Relaxed structures: PbSnSTe

Films of PbSnSTe with (100) faces were cut to different thicknesses. Each has the bulk's composition, and bare surfaces. Indices refer to the conventional cell of the ordered crystal (Pmmn). The in-plane lattice was held at the bulk's, and all atoms relaxed.

PbSnSTe (Pmmn), relaxed in r2SCAN (VASP):
{"group": "Pmmn", "origin": 2, "cell": {"a": 4.343, "b": 6.223, "c": 8.73}, "sites": [["Pb", "2b", 0.25, 0.75, 0.8849], ["S", "2a", 0.25, 0.25, 0.8664], ["Sn", "2b", 0.25, 0.75, 0.3464], ["Te", "2a", 0.25, 0.25, 0.3788]]}

PbSnSTe (Pmmn), relaxed in PBEsol (CP2K):
{"group": "Pmmn", "origin": 2, "cell": {"a": 4.346, "b": 6.211, "c": 8.72}, "sites": [["Pb", "2b", 0.25, 0.75, 0.8894], ["S", "2a", 0.25, 0.25, 0.8711], ["Sn", "2b", 0.25, 0.75, 0.3488], ["Te", "2a", 0.25, 0.25, 0.3828]]}

The (100) surface of PbSnSTe (Pmmn), 4.4 Å film, relaxed in r2SCAN (VASP):
8
Lattice="6.2229 0 0 0 8.7297 0 0 0 15.1804" pbc="T T F"
Pb 0 1.007 6.572
Sn 0 5.681 6.584
Te 3.111 5.346 6.725
S 3.111 1.078 6.88
S 0 7.652 8.3
Te 0 3.384 8.456
Sn 3.111 3.049 8.596
Pb 3.111 7.723 8.609

The (100) surface of PbSnSTe (Pmmn), 4.4 Å film, relaxed in PBE (VASP):
8
Lattice="6.2473 0 0 0 8.7726 0 0 0 15.1804" pbc="T T F"
Te 3.124 5.479 6.462
Pb 0 1.03 6.669
S 3.124 1.123 6.834
Sn 0 5.553 6.756
S 0 7.649 8.346
Sn 3.124 3.22 8.424
Pb 3.124 7.743 8.511
Te 0 3.294 8.719

The (100) surface of PbSnSTe (Pmmn), 4.4 Å film, relaxed in PBEsol (CP2K):
8
Lattice="6.2121 0 0 0 8.7218 0 0 0 15.1804" pbc="T T F"
Sn 0 5.765 6.5
Pb 0 1.061 6.56
Te 3.106 5.228 6.734
S 3.106 1.033 6.85
S 0 7.689 8.33
Te 0 3.494 8.446
Pb 3.106 7.661 8.62
Sn 3.106 2.957 8.68

The (100) surface of PbSnSTe (Pmmn), 6.5 Å film, relaxed in r2SCAN (VASP):
12
Lattice="6.2229 0 0 0 8.7297 0 0 0 17.3607" pbc="T T F"
Te 3.111 5.297 6.482
Pb 0 0.924 6.616
Sn 0 5.756 6.667
S 3.111 1.213 6.813
Sn 3.111 3.059 8.68
Te 0 3.259 8.68
S 0 7.683 8.68
Pb 3.111 7.763 8.68
S 3.111 1.213 10.547
Pb 0 0.924 10.745
Sn 0 5.756 10.693
Te 3.111 5.297 10.879

The (100) surface of PbSnSTe (Pmmn), 6.5 Å film, relaxed in PBE (VASP):
12
Lattice="6.2473 0 0 0 8.7726 0 0 0 17.3607" pbc="T T F"
Te 3.124 5.325 6.48
Pb 0 0.93 6.597
Sn 0 5.777 6.659
S 3.124 1.22 6.784
Sn 3.124 3.069 8.68
Te 0 3.27 8.68
S 0 7.736 8.68
Pb 3.124 7.804 8.68
S 3.124 1.22 10.577
Sn 0 5.777 10.701
Pb 0 0.93 10.763
Te 3.124 5.325 10.881

The (100) surface of PbSnSTe (Pmmn), 6.5 Å film, relaxed in PBEsol (CP2K):
12
Lattice="6.2121 0 0 0 8.7218 0 0 0 17.3607" pbc="T T F"
Te 3.106 5.283 6.482
Pb 0 0.924 6.564
Sn 0 5.755 6.644
S 3.106 1.206 6.767
Sn 3.106 3.061 8.68
Te 0 3.245 8.68
S 0 7.708 8.68
Pb 3.106 7.751 8.68
S 3.106 1.206 10.594
Sn 0 5.755 10.717
Pb 0 0.924 10.796
Te 3.106 5.283 10.878

The (100) surface of PbSnSTe (Pmmn), 8.7 Å film, relaxed in r2SCAN (VASP):
16
Lattice="6.2229 0 0 0 8.7297 0 0 0 19.5411" pbc="T T F"
Te 3.111 5.452 6.419
Pb 0 0.988 6.48
Sn 0 5.685 6.61
S 3.111 1.13 6.691
Sn 3.111 3.174 8.313
S 0 7.686 8.316
Te 0 3.325 8.419
Pb 3.111 7.751 8.458
Pb 0 0.979 11.083
Te 3.111 5.405 11.122
S 3.111 1.044 11.225
Sn 0 5.555 11.229
S 0 7.599 12.85
Sn 3.111 3.044 12.931
Te 0 3.278 13.122
Pb 3.111 7.742 13.061

The (100) surface of PbSnSTe (Pmmn), 8.7 Å film, relaxed in PBE (VASP):
16
Lattice="6.2473 0 0 0 8.7726 0 0 0 19.5411" pbc="T T F"
Te 3.124 5.513 6.301
Pb 0 1.021 6.505
S 3.124 1.158 6.627
Sn 0 5.7 6.66
Sn 3.124 3.242 8.239
S 0 7.746 8.349
Pb 3.124 7.805 8.4
Te 0 3.34 8.502
Te 3.124 5.433 11.039
Pb 0 0.968 11.141
S 3.124 1.027 11.192
Sn 0 5.53 11.302
Sn 3.124 3.073 12.882
S 0 7.615 12.914
Pb 3.124 7.751 13.036
Te 0 3.26 13.24

The (100) surface of PbSnSTe (Pmmn), 8.7 Å film, relaxed in PBEsol (CP2K):
16
Lattice="6.2121 0 0 0 8.7218 0 0 0 19.5411" pbc="T T F"
Te 3.106 5.426 6.389
Pb 0 0.978 6.565
S 3.106 1.117 6.688
Sn 0 5.695 6.696
Sn 3.106 3.171 8.365
Te 0 3.333 8.54
S 0 7.684 8.49
Pb 3.106 7.737 8.503
Pb 0 0.985 11.038
Te 3.106 5.389 11.001
S 3.106 1.038 11.051
Sn 0 5.55 11.176
Sn 3.106 3.026 12.845
S 0 7.604 12.854
Pb 3.106 7.744 12.977
Te 0 3.296 13.152
